Relaxed structures: Ti2NbSi2

In Ti2NbSi2, every Ti atom was replaced by Sc, V or Mo. Each began in the structure of Ti2NbSi2, and the atoms and the lattice relaxed within its symmetry.

Ti2NbSi2 (P4/mbm), relaxed in LDA (VASP):
{"group": "P4/mbm", "cell": {"a": 6.639, "c": 3.341}, "sites": [["Nb", "2b", 0, 0, 0.5], ["Si", "4h", 0.1261, 0.3739, 0.5], ["Ti", "4g", 0.1732, 0.6732, 0]]}

Ti2NbSi2 (P4/mbm), relaxed in MS-PBEl (VASP):
{"group": "P4/mbm", "cell": {"a": 6.706, "c": 3.431}, "sites": [["Nb", "2b", 0, 0, 0.5], ["Si", "4h", 0.1258, 0.3742, 0.5], ["Ti", "4g", 0.1734, 0.6734, 0]]}

Ti2NbSi2 (P4/mbm), relaxed in r2SCAN+SOC (our DFT code):
{"group": "P4/mbm", "cell": {"a": 6.701, "c": 3.416}, "sites": [["Nb", "2b", 0, 0, 0.5], ["Si", "4h", 0.1256, 0.3744, 0.5], ["Ti", "4g", 0.1731, 0.6731, 0]]}

Ti2NbSi2 (P4/mbm), relaxed in HSE12 (our DFT code):
{"group": "P4/mbm", "cell": {"a": 6.655, "c": 3.41}, "sites": [["Nb", "2b", 0, 0, 0.5], ["Si", "4h", 0.1263, 0.3737, 0.5], ["Ti", "4g", 0.1725, 0.6725, 0]]}

Ti2NbSi2 (P4/mbm), relaxed in HSE06 (our DFT code):
{"group": "P4/mbm", "cell": {"a": 6.668, "c": 3.414}, "sites": [["Nb", "2b", 0, 0, 0.5], ["Si", "4h", 0.1263, 0.3737, 0.5], ["Ti", "4g", 0.1726, 0.6726, 0]]}

Sc2NbSi2 (P4/mbm), relaxed in LDA (VASP):
{"group": "P4/mbm", "cell": {"a": 6.823, "c": 3.656}, "sites": [["Nb", "2b", 0, 0, 0.5], ["Sc", "4g", 0.1756, 0.6756, 0], ["Si", "4h", 0.1265, 0.3735, 0.5]]}

Sc2NbSi2 (P4/mbm), relaxed in MS-PBEl (VASP):
{"group": "P4/mbm", "cell": {"a": 6.894, "c": 3.819}, "sites": [["Nb", "2b", 0, 0, 0.5], ["Sc", "4g", 0.1765, 0.6765, 0], ["Si", "4h", 0.1262, 0.3738, 0.5]]}

Sc2NbSi2 (P4/mbm), relaxed in HSE12 (our DFT code):
{"group": "P4/mbm", "cell": {"a": 6.854, "c": 3.807}, "sites": [["Nb", "2b", 0, 0, 0.5], ["Sc", "4g", 0.175, 0.675, 0], ["Si", "4h", 0.1283, 0.3717, 0.5]]}

V2NbSi2 (P4/mbm), relaxed in PBEsol (our DFT code):
{"group": "P4/mbm", "cell": {"a": 6.572, "c": 3.187}, "sites": [["Nb", "2b", 0, 0, 0.5], ["Si", "4h", 0.1285, 0.3715, 0.5], ["V", "4g", 0.168, 0.668, 0]]}

V2NbSi2 (P4/mbm), relaxed in LDA (VASP):
{"group": "P4/mbm", "cell": {"a": 6.537, "c": 3.162}, "sites": [["Nb", "2b", 0, 0, 0.5], ["Si", "4h", 0.1285, 0.3715, 0.5], ["V", "4g", 0.1683, 0.6683, 0]]}

V2NbSi2 (P4/mbm), relaxed in r2SCAN+SOC (our DFT code):
{"group": "P4/mbm", "cell": {"a": 6.581, "c": 3.227}, "sites": [["Nb", "2b", 0, 0, 0.5], ["Si", "4h", 0.1275, 0.3725, 0.5], ["V", "4g", 0.1696, 0.6696, 0]]}

V2NbSi2 (P4/mbm), relaxed in HSE12 (our DFT code):
{"group": "P4/mbm", "cell": {"a": 6.527, "c": 3.216}, "sites": [["Nb", "2b", 0, 0, 0.5], ["Si", "4h", 0.1274, 0.3726, 0.5], ["V", "4g", 0.1711, 0.6711, 0]]}

V2NbSi2 (P4/mbm), relaxed in HSE06 (our DFT code):
{"group": "P4/mbm", "cell": {"a": 6.539, "c": 3.223}, "sites": [["Nb", "2b", 0, 0, 0.5], ["Si", "4h", 0.1277, 0.3723, 0.5], ["V", "4g", 0.1708, 0.6708, 0]]}

Mo2NbSi2 (P4/mbm), unstable to distortion according to a learned potential, relaxed in PBEsol (our DFT code):
{"group": "P4/mbm", "cell": {"a": 6.724, "c": 3.227}, "sites": [["Mo", "4g", 0.16, 0.66, 0], ["Nb", "2b", 0, 0, 0.5], ["Si", "4h", 0.1331, 0.3669, 0.5]]}

Mo2NbSi2 (P4/mbm), unstable to distortion according to a learned potential, relaxed in LDA (VASP):
{"group": "P4/mbm", "cell": {"a": 6.695, "c": 3.213}, "sites": [["Mo", "4g", 0.16, 0.66, 0], ["Nb", "2b", 0, 0, 0.5], ["Si", "4h", 0.1334, 0.3666, 0.5]]}

Mo2NbSi2 (P4/mbm), unstable to distortion according to a learned potential, relaxed in r2SCAN+SOC (our DFT code):
{"group": "P4/mbm", "cell": {"a": 6.735, "c": 3.258}, "sites": [["Mo", "4g", 0.1607, 0.6607, 0], ["Nb", "2b", 0, 0, 0.5], ["Si", "4h", 0.132, 0.368, 0.5]]}

Mo2NbSi2 (P4/mbm), unstable to distortion according to a learned potential, relaxed in HSE12 (our DFT code):
{"group": "P4/mbm", "cell": {"a": 6.675, "c": 3.258}, "sites": [["Mo", "4g", 0.1605, 0.6605, 0], ["Nb", "2b", 0, 0, 0.5], ["Si", "4h", 0.1326, 0.3674, 0.5]]}

Mo2NbSi2 (P4/mbm), unstable to distortion according to a learned potential, relaxed in HSE06 (our DFT code):
{"group": "P4/mbm", "cell": {"a": 6.694, "c": 3.255}, "sites": [["Mo", "4g", 0.1604, 0.6604, 0], ["Nb", "2b", 0, 0, 0.5], ["Si", "4h", 0.1326, 0.3674, 0.5]]}

V2NbSi2 (P4/mbm), held on the lattice of Ti2NbSi2, relaxed in r2SCAN (our DFT code):
{"group": "P4/mbm", "cell": {"a": 6.701, "c": 3.417}, "sites": [["Nb", "2b", 0, 0, 0.5], ["Si", "4h", 0.1282, 0.3718, 0.5], ["V", "4g", 0.1694, 0.6694, 0]]}

V2NbSi2 (P4/mbm), held on the lattice of Ti2NbSi2, relaxed in PBEsol (our DFT code):
{"group": "P4/mbm", "cell": {"a": 6.676, "c": 3.373}, "sites": [["Nb", "2b", 0, 0, 0.5], ["Si", "4h", 0.1291, 0.3709, 0.5], ["V", "4g", 0.1681, 0.6681, 0]]}

V2NbSi2 (P4/mbm), held on the lattice of Ti2NbSi2, relaxed in LDA (VASP):
{"group": "P4/mbm", "cell": {"a": 6.64, "c": 3.341}, "sites": [["Nb", "2b", 0, 0, 0.5], ["Si", "4h", 0.1291, 0.3709, 0.5], ["V", "4g", 0.1683, 0.6683, 0]]}

V2NbSi2 (P4/mbm), held on the lattice of Ti2NbSi2, relaxed in r2SCAN+SOC (our DFT code):
{"group": "P4/mbm", "cell": {"a": 6.701, "c": 3.416}, "sites": [["Nb", "2b", 0, 0, 0.5], ["Si", "4h", 0.1282, 0.3718, 0.5], ["V", "4g", 0.1696, 0.6696, 0]]}

V2NbSi2 (P4/mbm), held on the lattice of Ti2NbSi2, relaxed in HSE12 (our DFT code):
{"group": "P4/mbm", "cell": {"a": 6.655, "c": 3.41}, "sites": [["Nb", "2b", 0, 0, 0.5], ["Si", "4h", 0.1283, 0.3717, 0.5], ["V", "4g", 0.1715, 0.6715, 0]]}

V2NbSi2 (P4/mbm), held on the lattice of Ti2NbSi2, relaxed in HSE06 (our DFT code):
{"group": "P4/mbm", "cell": {"a": 6.668, "c": 3.413}, "sites": [["Nb", "2b", 0, 0, 0.5], ["Si", "4h", 0.1285, 0.3715, 0.5], ["V", "4g", 0.1709, 0.6709, 0]]}
